Relaxed structures: PdPb2

Films of PdPb2 were cut with (100) or (101) faces. Each has the bulk's composition, and bare surfaces. The in-plane lattice was held at the bulk's, and all atoms relaxed.

PdPb2 (I4/mcm), relaxed in LDA (SIESTA):
{"group": "I4/mcm", "cell": {"a": 6.855, "c": 5.784}, "sites": [["Pb", "8h", 0.1626, 0.3374, 0], ["Pd", "4a", 0, 0, 0.25]]}

The (100) surface of PdPb2 (I4/mcm), 10.5 Å film, relaxed in PBE (Quantum ESPRESSO):
18
Lattice="7.0118 0 0 0 5.9368 0 0 0 22.3183" pbc="T T F"
Pb 1.585 0 6.52
Pb 5.427 2.968 6.52
Pd 3.506 1.484 7.977
Pd 3.506 4.453 7.977
Pb 5.994 0 8.526
Pb 1.017 2.968 8.526
Pb 2.243 0 10.113
Pb 4.769 2.968 10.113
Pd 0 1.484 11.159
Pd 0 4.453 11.159
Pb 4.769 0 12.205
Pb 2.243 2.968 12.205
Pb 1.017 0 13.792
Pb 5.994 2.968 13.792
Pd 3.506 1.484 14.341
Pd 3.506 4.453 14.341
Pb 5.427 0 15.798
Pb 1.585 2.968 15.798

The (100) surface of PdPb2 (I4/mcm), 10.5 Å film, relaxed in LDA (SIESTA):
18
Lattice="6.8557 0 0 0 5.7832 0 0 0 22.3183" pbc="T T F"
Pb 1.509 0 6.607
Pb 5.346 2.892 6.607
Pd 3.428 1.446 8.049
Pd 3.428 4.337 8.049
Pb 5.858 0 8.599
Pb 0.997 2.892 8.599
Pb 2.213 0 10.149
Pb 4.643 2.892 10.149
Pd 0 1.446 11.159
Pd 0 4.337 11.159
Pb 4.643 0 12.169
Pb 2.213 2.892 12.169
Pb 0.997 0 13.72
Pb 5.858 2.892 13.72
Pd 3.428 1.446 14.27
Pd 3.428 4.337 14.27
Pb 5.346 0 15.711
Pb 1.509 2.892 15.711

The (101) surface of PdPb2 (I4/mcm), 9.1 Å film, relaxed in PBE (Quantum ESPRESSO):
12
Lattice="5.7788 -0.0041 0 -1.5208 5.5751 0 0 0 20.5768" pbc="T T F"
Pb 1.72 1.28 6.606
Pb 3.382 4.342 7.006
Pd 0.483 3.963 7.219
Pb 5.021 1.789 8.695
Pd 2.227 2.675 9.182
Pb 0.763 5.32 9.638
Pb 3.781 4.445 10.939
Pd 3.837 1.516 11.395
Pb 1.044 2.401 11.882
Pd 5.582 0.227 13.358
Pb 1.162 5.423 13.571
Pb 4.344 2.91 13.971

The (101) surface of PdPb2 (I4/mcm), 9.1 Å film, relaxed in LDA (SIESTA):
12
Lattice="5.6446 0.0002 0 -1.4815 5.4467 0 0 0 20.5768" pbc="T T F"
Pb 1.753 1.243 6.672
Pb 3.363 4.242 7.077
Pd 0.542 3.858 7.293
Pb 4.928 1.732 8.709
Pd 2.172 2.608 9.232
Pb 0.742 5.192 9.673
Pb 3.703 4.353 10.904
Pd 3.755 1.491 11.345
Pb 0.999 2.367 11.868
Pd 5.385 0.241 13.284
Pb 1.083 5.304 13.5
Pb 4.174 2.856 13.905
